Computed properties of NbNiCu2 (Pmmn)

The starting structure is a calculated one from the Open Quantum Materials Database.

Method
Our DFT code relaxed the cell in r2SCAN, with our DFT code's soft PAW datasets, plane waves to 500 eV, Gaussian smearing of 0.1 eV. That geometry also served for the hybrid HSE06 (our DFT code). A copy was also relaxed with PBEsol (our DFT code).

Computing times, on virtual CPUs of a shared AMD EPYC server
Method | k-points | One run
r2SCAN (our DFT code) | 8×7×8 | 76 s on 1 CPU
PBEsol (our DFT code) | 8×7×8 | 39 s on 1 CPU
r2SCAN+rVV10 (VASP) | 8×7×8 | not given
HSE06 (our DFT code) | 7×6×7 | 58 s on 6 CPUs
HSEsol (our DFT code) | 7×6×7 | 54 s on 6 CPUs
One run is the wall time to compute the 8-atom cell from scratch, at fixed geometry with those k-points, plus any analysis of its bands, orbitals and charges, which differs between methods.

The properties listed below are for a state with no moment on Ni. The resistivity is only the part that phonons cause in a perfect, ordered crystal, by the Boltzmann equation with harmonic phonons and no thermal expansion. In tests, half of 74 compounds measured 1.1 to 2 times r2SCAN's value, or 1.2 to 2.1 times PBEsol's, in part from their defects. A quarter measured more, carbides often several times as much, and a few about a third less than was computed. The mean over directions is the inverse of the mean conductivity, and is near a polycrystal's value. HSE06 tends to make a metal's bands too wide and its moments too large, so a GGA is often nearer to measurement. The density of states is a broadened average over interpolated bands, and can be 20% or more from the value at the Fermi level itself.

Properties
Property | r2SCAN | HSE06 | PBEsol
Formation energy (eV/atom) | −0.040 | n/a | −0.060
Volume per atom (Å³) | 12.79 | n/a | 12.61
Resistivity from phonons at 300 K (mean over directions), in μΩ cm | 31.4 | n/a | 31.2
Bulk modulus (GPa) | n/a | n/a | 197
Density of states at E_F (states/eV per atom) | 0.58 | 0.42 | 0.62

It has no band gap in r2SCAN. It has none in HSE06 or HSEsol either.

Stability
At 0 K, r2SCAN finds no imaginary vibration in a supercell of 144 atoms.

Structure
Orthorhombic, Pmmn (No. 59, origin choice 1), with a = 4.295 Å, b = 5.241 Å, c = 4.545 Å
Ni 2b (1/2, 0, 0.162)
Cu 4e (0, 0.253, 0.355)
Nb 2a (0, 0, 0.864)